Crystal record: Sn3ZnS4 (P3m1)

Sn3ZnS4 was derived from Mg3ZnO4 (P3m1; itself made from MgO by substitution) by replacing O by S, then replacing Mg by Sn.

r2SCAN: meta-GGA DFT (VASP), gave the structure
LDA: plane-wave DFT (GPAW), relaxed for itself
MACE-MPA-0: machine-learned potential, relaxed for itself

Computing times, on virtual CPUs of a shared server
Method | k-points | One run
r2SCAN (VASP) | 12×12×3 | not given
r2SCAN (GPAW) | 12×12×3 | 6.7 min on 8 CPUs
LDA (GPAW) | 12×12×3 | 2.3 min on 8 CPUs
TPSS (VASP) | 12×12×3 | not given
MACE-MPA-0 | n/a | under 1 s on 1 CPU
One run is the wall time to compute the 8-atom cell from scratch, at fixed geometry with those k-points, plus any analysis of its bands, orbitals and charges, which differs between methods.

The cell's proportions changed by 48% as it relaxed. A machine-learned potential finds that this structure, once disturbed, distorts and gains at least 36 meV per atom. The formation energy's elemental references include the S8 molecule.

data_Sn3ZnS4
_symmetry_space_group_name_H-M 'P3m1'
_symmetry_Int_Tables_number 156
_cell_length_a 3.787
_cell_length_b 3.787
_cell_length_c 19.708
_cell_angle_alpha 90
_cell_angle_beta 90
_cell_angle_gamma 120
loop_
_atom_site_label
_atom_site_fract_x
_atom_site_fract_y
_atom_site_fract_z
S1 0.3333 0.6667 0.7358
S2 0 0 0.572
S3 0 0 0.0183
S4 0.6667 0.3333 0.2945
Sn1 0.3333 0.6667 0.9451
Sn2 0 0 0.2213
Sn3 0.6667 0.3333 0.499
Zn1 0 0 0.714

At 0 K, MACE-MPA-0 finds a vibration that is very soft or unstable.

Band gap (eV): r2SCAN gives 1.03, LDA gives 0.34
Formation energy (eV/atom): r2SCAN gives −0.463, LDA gives −0.444, MACE-MPA-0 gives −0.410
Volume per atom (Å³): r2SCAN gives 30.59, LDA gives 26.71, MACE-MPA-0 gives 31.86
Harmonic-mean electron mass (m_e): r2SCAN gives 0.905

In r2SCAN the gap is indirect; the valence edge is mainly S p and Zn d; the conduction edge is mainly Sn p and S p.